Relaxed structures: HfMo3S6Te2

In HfMo3S6Te2, every Mo atom was replaced by Nb, W or Re. Each began in the structure of HfMo3S6Te2, and the atoms and the lattice relaxed within its symmetry.

HfMo3S6Te2 (P3m1), relaxed in r2SCAN+D3(BJ) (our DFT code):
{"group": "P3m1", "cell": {"a": 3.348, "c": 25.384}, "sites": [["Hf", "1b", "1/3", "2/3", 0.3714], ["Mo", "1b", "1/3", "2/3", 0.8706], ["Mo", "1c", "2/3", "1/3", 0.1326], ["Mo", "1c", "2/3", "1/3", 0.6367], ["S", "1b", "1/3", "2/3", 0.19], ["S", "1b", "1/3", "2/3", 0.694], ["S", "1c", "2/3", "1/3", 0.3089], ["S", "1c", "2/3", "1/3", 0.4349], ["S", "1c", "2/3", "1/3", 0.8114], ["S", "1c", "2/3", "1/3", 0.9297], ["Te", "1b", "1/3", "2/3", 0.0579], ["Te", "1b", "1/3", "2/3", 0.5619]]}

HfMo3S6Te2 (P3m1), relaxed in vdW-DF3-opt2 (Quantum ESPRESSO):
{"group": "P3m1", "cell": {"a": 3.344, "c": 25.194}, "sites": [["Hf", "1b", "1/3", "2/3", 0.3718], ["Mo", "1b", "1/3", "2/3", 0.8705], ["Mo", "1c", "2/3", "1/3", 0.1334], ["Mo", "1c", "2/3", "1/3", 0.6365], ["S", "1b", "1/3", "2/3", 0.1915], ["S", "1b", "1/3", "2/3", 0.6944], ["S", "1c", "2/3", "1/3", 0.3083], ["S", "1c", "2/3", "1/3", 0.4363], ["S", "1c", "2/3", "1/3", 0.8104], ["S", "1c", "2/3", "1/3", 0.9305], ["Te", "1b", "1/3", "2/3", 0.0568], ["Te", "1b", "1/3", "2/3", 0.5596]]}

HfNb3S6Te2 (P3m1), relaxed in rVV10 (our DFT code):
{"group": "P3m1", "cell": {"a": 3.514, "c": 25.313}, "sites": [["Hf", "1b", "1/3", "2/3", 0.3696], ["Nb", "1b", "1/3", "2/3", 0.8694], ["Nb", "1c", "2/3", "1/3", 0.1358], ["Nb", "1c", "2/3", "1/3", 0.6399], ["S", "1b", "1/3", "2/3", 0.1922], ["S", "1b", "1/3", "2/3", 0.6961], ["S", "1c", "2/3", "1/3", 0.3075], ["S", "1c", "2/3", "1/3", 0.4328], ["S", "1c", "2/3", "1/3", 0.8095], ["S", "1c", "2/3", "1/3", 0.9303], ["Te", "1b", "1/3", "2/3", 0.0565], ["Te", "1b", "1/3", "2/3", 0.5605]]}

HfNb3S6Te2 (P3m1), relaxed in vdW-DF3-opt2 (Quantum ESPRESSO):
{"group": "P3m1", "cell": {"a": 3.459, "c": 25.009}, "sites": [["Hf", "1b", "1/3", "2/3", 0.3697], ["Nb", "1b", "1/3", "2/3", 0.8694], ["Nb", "1c", "2/3", "1/3", 0.1357], ["Nb", "1c", "2/3", "1/3", 0.6399], ["S", "1b", "1/3", "2/3", 0.1926], ["S", "1b", "1/3", "2/3", 0.6967], ["S", "1c", "2/3", "1/3", 0.3071], ["S", "1c", "2/3", "1/3", 0.4333], ["S", "1c", "2/3", "1/3", 0.8091], ["S", "1c", "2/3", "1/3", 0.9307], ["Te", "1b", "1/3", "2/3", 0.0559], ["Te", "1b", "1/3", "2/3", 0.56]]}

HfNb3S6Te2 (P3m1), relaxed in HSE06+D3(BJ) (our DFT code):
{"group": "P3m1", "cell": {"a": 3.412, "c": 24.245}, "sites": [["Hf", "1b", "1/3", "2/3", 0.3698], ["Nb", "1b", "1/3", "2/3", 0.8696], ["Nb", "1c", "2/3", "1/3", 0.1347], ["Nb", "1c", "2/3", "1/3", 0.64], ["S", "1b", "1/3", "2/3", 0.1931], ["S", "1b", "1/3", "2/3", 0.6981], ["S", "1c", "2/3", "1/3", 0.3056], ["S", "1c", "2/3", "1/3", 0.4352], ["S", "1c", "2/3", "1/3", 0.8083], ["S", "1c", "2/3", "1/3", 0.9322], ["Te", "1b", "1/3", "2/3", 0.0542], ["Te", "1b", "1/3", "2/3", 0.5594]]}

HfW3S6Te2 (P3m1), relaxed in rVV10 (our DFT code) (doubtful: two programs disagree under rVV10):
{"group": "P3m1", "cell": {"a": 3.392, "c": 25.6}, "sites": [["Hf", "1b", "1/3", "2/3", 0.3715], ["S", "1b", "1/3", "2/3", 0.1915], ["S", "1b", "1/3", "2/3", 0.6939], ["S", "1c", "2/3", "1/3", 0.3087], ["S", "1c", "2/3", "1/3", 0.4354], ["S", "1c", "2/3", "1/3", 0.8108], ["S", "1c", "2/3", "1/3", 0.9302], ["Te", "1b", "1/3", "2/3", 0.0578], ["Te", "1b", "1/3", "2/3", 0.5601], ["W", "1b", "1/3", "2/3", 0.8705], ["W", "1c", "2/3", "1/3", 0.1335], ["W", "1c", "2/3", "1/3", 0.636]]}

HfW3S6Te2 (P3m1), relaxed in vdW-DF3-opt2 (Quantum ESPRESSO):
{"group": "P3m1", "cell": {"a": 3.342, "c": 25.282}, "sites": [["Hf", "1b", "1/3", "2/3", 0.372], ["S", "1b", "1/3", "2/3", 0.1922], ["S", "1b", "1/3", "2/3", 0.6939], ["S", "1c", "2/3", "1/3", 0.3087], ["S", "1c", "2/3", "1/3", 0.4363], ["S", "1c", "2/3", "1/3", 0.8103], ["S", "1c", "2/3", "1/3", 0.9306], ["Te", "1b", "1/3", "2/3", 0.0571], ["Te", "1b", "1/3", "2/3", 0.5589], ["W", "1b", "1/3", "2/3", 0.8705], ["W", "1c", "2/3", "1/3", 0.1337], ["W", "1c", "2/3", "1/3", 0.6357]]}

HfW3S6Te2 (P3m1), relaxed in HSE06+D3(BJ) (our DFT code):
{"group": "P3m1", "cell": {"a": 3.287, "c": 24.523}, "sites": [["Hf", "1b", "1/3", "2/3", 0.3717], ["S", "1b", "1/3", "2/3", 0.1922], ["S", "1b", "1/3", "2/3", 0.6958], ["S", "1c", "2/3", "1/3", 0.3066], ["S", "1c", "2/3", "1/3", 0.4379], ["S", "1c", "2/3", "1/3", 0.8099], ["S", "1c", "2/3", "1/3", 0.9328], ["Te", "1b", "1/3", "2/3", 0.0549], ["Te", "1b", "1/3", "2/3", 0.5585], ["W", "1b", "1/3", "2/3", 0.8714], ["W", "1c", "2/3", "1/3", 0.1323], ["W", "1c", "2/3", "1/3", 0.6361]]}

HfRe3S6Te2 (P3m1), unstable to distortion according to a learned potential, relaxed in rVV10 (our DFT code) (doubtful: two programs disagree under rVV10):
{"group": "P3m1", "cell": {"a": 3.419, "c": 24.999}, "sites": [["Hf", "1b", "1/3", "2/3", 0.3731], ["Re", "1b", "1/3", "2/3", 0.8702], ["Re", "1c", "2/3", "1/3", 0.1341], ["Re", "1c", "2/3", "1/3", 0.6371], ["S", "1b", "1/3", "2/3", 0.1898], ["S", "1b", "1/3", "2/3", 0.6926], ["S", "1c", "2/3", "1/3", 0.3092], ["S", "1c", "2/3", "1/3", 0.4385], ["S", "1c", "2/3", "1/3", 0.8128], ["S", "1c", "2/3", "1/3", 0.928], ["Te", "1b", "1/3", "2/3", 0.0551], ["Te", "1b", "1/3", "2/3", 0.5594]]}

HfRe3S6Te2 (P3m1), unstable to distortion according to a learned potential, relaxed in vdW-DF3-opt2 (Quantum ESPRESSO):
{"group": "P3m1", "cell": {"a": 3.344, "c": 24.862}, "sites": [["Hf", "1b", "1/3", "2/3", 0.373], ["Re", "1b", "1/3", "2/3", 0.8712], ["Re", "1c", "2/3", "1/3", 0.1339], ["Re", "1c", "2/3", "1/3", 0.6374], ["S", "1b", "1/3", "2/3", 0.1901], ["S", "1b", "1/3", "2/3", 0.6933], ["S", "1c", "2/3", "1/3", 0.3087], ["S", "1c", "2/3", "1/3", 0.4387], ["S", "1c", "2/3", "1/3", 0.8135], ["S", "1c", "2/3", "1/3", 0.9294], ["Te", "1b", "1/3", "2/3", 0.0535], ["Te", "1b", "1/3", "2/3", 0.5572]]}

HfRe3S6Te2 (P3m1), unstable to distortion according to a learned potential, relaxed in HSE06+D3(BJ) (our DFT code):
{"group": "P3m1", "cell": {"a": 3.295, "c": 24.054}, "sites": [["Hf", "1b", "1/3", "2/3", 0.373], ["Re", "1b", "1/3", "2/3", 0.8716], ["Re", "1c", "2/3", "1/3", 0.1325], ["Re", "1c", "2/3", "1/3", 0.6377], ["S", "1b", "1/3", "2/3", 0.1902], ["S", "1b", "1/3", "2/3", 0.695], ["S", "1c", "2/3", "1/3", 0.3067], ["S", "1c", "2/3", "1/3", 0.4407], ["S", "1c", "2/3", "1/3", 0.8127], ["S", "1c", "2/3", "1/3", 0.9309], ["Te", "1b", "1/3", "2/3", 0.0517], ["Te", "1b", "1/3", "2/3", 0.5574]]}
